Relaxed structures: Mn4AlC2As

In Mn4AlC2As, the spins of the Mn atoms were started parallel, alternating in sign from one plane of Mn to the next, or absent. Indices refer to the conventional cell of the ordered crystal (P-6m2). The atoms, the lattice and the sizes of the moments relaxed in each state.

Mn4AlC2As (P-6m2), spins ferromagnetic, relaxed in PBEsol (our DFT code):
{"group": "P-6m2", "cell": {"a": 2.908, "c": 11.705}, "sites": [["Al", "1a", 0, 0, 0], ["As", "1d", "1/3", "2/3", 0.5], ["C", "2i", "2/3", "1/3", 0.2555], ["Mn", "2g", 0, 0, 0.3449], ["Mn", "2h", "1/3", "2/3", 0.1727]]}

Mn4AlC2As (P-6m2), spins ferromagnetic, relaxed in GAM (VASP) (doubtful: it relaxed to a cell whose proportions differ from the given one's by over 8%):
{"group": "P-6m2", "cell": {"a": 2.881, "c": 12.759}, "sites": [["Al", "1a", 0, 0, 0], ["As", "1d", "1/3", "2/3", 0.5], ["C", "2i", "2/3", "1/3", 0.2492], ["Mn", "2g", 0, 0, 0.3345], ["Mn", "2h", "1/3", "2/3", 0.1655]]}

Mn4AlC2As (P-6m2), spins ferromagnetic, relaxed in r2SCAN+rVV10 (our DFT code):
{"group": "P-6m2", "cell": {"a": 2.954, "c": 11.921}, "sites": [["Al", "1a", 0, 0, 0], ["As", "1d", "1/3", "2/3", 0.5], ["C", "2i", "2/3", "1/3", 0.2572], ["Mn", "2g", 0, 0, 0.3468], ["Mn", "2h", "1/3", "2/3", 0.1729]]}

Mn4AlC2As (P-6m2), spins ferromagnetic, relaxed in HSE03 (our DFT code) (doubtful):
{"group": "P-6m2", "cell": {"a": 2.994, "c": 12.754}, "sites": [["Al", "1a", 0, 0, 0], ["As", "1d", "1/3", "2/3", 0.5], ["C", "2i", "2/3", "1/3", 0.2504], ["Mn", "2g", 0, 0, 0.3382], ["Mn", "2h", "1/3", "2/3", 0.1663]]}

Mn4AlC2As (P-6m2), spins ferromagnetic, relaxed in HSE06 (our DFT code) (doubtful):
{"group": "P-6m2", "cell": {"a": 2.992, "c": 12.733}, "sites": [["Al", "1a", 0, 0, 0], ["As", "1d", "1/3", "2/3", 0.5], ["C", "2i", "2/3", "1/3", 0.2503], ["Mn", "2g", 0, 0, 0.3383], ["Mn", "2h", "1/3", "2/3", 0.1663]]}

Mn4AlC2As (P-6m2), no spin, relaxed in r2SCAN (our DFT code):
{"group": "P-6m2", "cell": {"a": 2.907, "c": 11.708}, "sites": [["Al", "1a", 0, 0, 0], ["As", "1d", "1/3", "2/3", 0.5], ["C", "2i", "2/3", "1/3", 0.256], ["Mn", "2g", 0, 0, 0.3388], ["Mn", "2h", "1/3", "2/3", 0.1766]]}

Mn4AlC2As (P-6m2), no spin, relaxed in PBEsol (our DFT code):
{"group": "P-6m2", "cell": {"a": 2.894, "c": 11.663}, "sites": [["Al", "1a", 0, 0, 0], ["As", "1d", "1/3", "2/3", 0.5], ["C", "2i", "2/3", "1/3", 0.2555], ["Mn", "2g", 0, 0, 0.3388], ["Mn", "2h", "1/3", "2/3", 0.1763]]}

Mn4AlC2As (P-6m2), no spin, relaxed in GAM (VASP):
{"group": "P-6m2", "cell": {"a": 2.838, "c": 11.985}, "sites": [["Al", "1a", 0, 0, 0], ["As", "1d", "1/3", "2/3", 0.5], ["C", "2i", "2/3", "1/3", 0.2544], ["Mn", "2g", 0, 0, 0.3383], ["Mn", "2h", "1/3", "2/3", 0.1737]]}

Mn4AlC2As (P-6m2), no spin, relaxed in r2SCAN+rVV10 (our DFT code):
{"group": "P-6m2", "cell": {"a": 2.899, "c": 11.69}, "sites": [["Al", "1a", 0, 0, 0], ["As", "1d", "1/3", "2/3", 0.5], ["C", "2i", "2/3", "1/3", 0.2561], ["Mn", "2g", 0, 0, 0.3392], ["Mn", "2h", "1/3", "2/3", 0.1763]]}

Mn4AlC2As (P-6m2), no spin, relaxed in HSE03 (our DFT code):
{"group": "P-6m2", "cell": {"a": 2.882, "c": 11.623}, "sites": [["Al", "1a", 0, 0, 0], ["As", "1d", "1/3", "2/3", 0.5], ["C", "2i", "2/3", "1/3", 0.256], ["Mn", "2g", 0, 0, 0.338], ["Mn", "2h", "1/3", "2/3", 0.1759]]}

Mn4AlC2As (P-6m2), no spin, relaxed in HSE06 (our DFT code):
{"group": "P-6m2", "cell": {"a": 2.879, "c": 11.61}, "sites": [["Al", "1a", 0, 0, 0], ["As", "1d", "1/3", "2/3", 0.5], ["C", "2i", "2/3", "1/3", 0.2562], ["Mn", "2g", 0, 0, 0.3381], ["Mn", "2h", "1/3", "2/3", 0.1758]]}
